Relaxed structures: CoCuAl

In CoCuAl, one Co atom in 8 was replaced by Fe, Ni or Zn. All runs used one cell of 24 atoms, in which the atoms and the lattice relaxed.

Fe substituting for Co in CoCuAl (F-43m), 1 in 8, spin-polarized, relaxed in PBEsol (VASP) (doubtful):
{"group": "F-43m", "cell": {"a": 10.961}, "sites": [["Al", "4c", 0.25, 0.25, 0.25], ["Al", "4d", 0.25, 0.25, 0.75], ["Al", "24f", 0, 0, 0.253], ["Co", "4b", 0, 0, 0.5], ["Co", "24g", 0.0014, 0.25, 0.25], ["Cu", "16e", 0.1248, 0.1248, 0.1248], ["Cu", "16e", 0.1257, 0.1257, 0.6257], ["Fe", "4a", 0, 0, 0]]}

Ni substituting for Co in CoCuAl (F-43m), 1 in 8, spin-polarized, relaxed in PBEsol (VASP):
{"group": "F-43m", "cell": {"a": 10.939}, "sites": [["Al", "4a", 0, 0, 0], ["Al", "4b", 0, 0, 0.5], ["Al", "24g", 0.0007, 0.25, 0.25], ["Co", "4c", 0.25, 0.25, 0.25], ["Co", "24f", 0, 0, 0.2497], ["Cu", "16e", 0.1247, 0.1247, 0.8753], ["Cu", "16e", 0.1248, 0.1248, 0.3752], ["Ni", "4d", 0.25, 0.25, 0.75]]}

Zn substituting for Co in CoCuAl (F-43m), 1 in 8, spin-polarized, relaxed in PBEsol (VASP):
{"group": "F-43m", "cell": {"a": 10.995}, "sites": [["Al", "4a", 0, 0, 0], ["Al", "4b", 0, 0, 0.5], ["Al", "24g", 0.0068, 0.25, 0.25], ["Co", "4c", 0.25, 0.25, 0.25], ["Co", "24f", 0, 0, 0.2483], ["Cu", "16e", 0.1232, 0.1232, 0.3768], ["Cu", "16e", 0.1247, 0.1247, 0.8753], ["Zn", "4d", 0.25, 0.25, 0.75]]}
